BaSrW2O6 (Fm-3m)

BaSrW2O6 was built from BaSrMo2O6 (I-42m; itself made from SrTiO3 by substitution) by replacing Mo by W.

We optimised the atoms and lattice with plane-wave PBEsol in VASP, keeping the symmetry. For comparison we relaxed it with the machine-learned potential PET-OMat-S.

Computing times, on virtual CPUs of a shared server
Method | k-points | One run
PBEsol (VASP) | 8×8×8 | 2.1 min on 1 CPU
r2SCAN+rVV10 (VASP) | 8×8×8 | 4.1 min on 2 CPUs
PET-OMat-S | n/a | under 1 s on 1 CPU
One run is the wall time to compute the 10-atom cell from scratch, at fixed geometry with those k-points, plus any analysis of its bands, orbitals and charges, which differs between methods.

A machine-learned potential finds that this structure, once disturbed, distorts and gains at least 11 meV per atom. The density of states is a broadened average over interpolated bands, and can be 20% or more from the value at the Fermi level itself.

Property | PBEsol | PET-OMat-S
Formation energy (eV/atom) | −2.468 | n/a
Volume per atom (Å³) | 12.85 | 14.24
Bulk modulus (GPa) | n/a | 151
Density of states at E_F (states/eV per atom) | 0.31 | n/a

It has no band gap in PBEsol, and the states at the Fermi level are mainly W d and O p.

At 0 K, PET-OMat-S finds it unstable, with imaginary vibration at the zone centre (down to 214i cm⁻¹).

The crystal is cubic (Fm-3m). Its primitive cell in extended XYZ format, in Å:
10
Lattice="-2.832 2.832 4.005 2.832 -2.832 4.005 2.832 2.832 -4.005" pbc="T T T"
O 1.416 1.416 2.002
O 1.416 -1.416 2.002
O -1.416 1.416 2.002
O 1.416 1.416 -2.002
O 0 2.832 0
O 2.832 0 0
Sr 0 0 0
W 0 2.832 2.002
W 2.832 0 2.002
Ba 0 0 4.005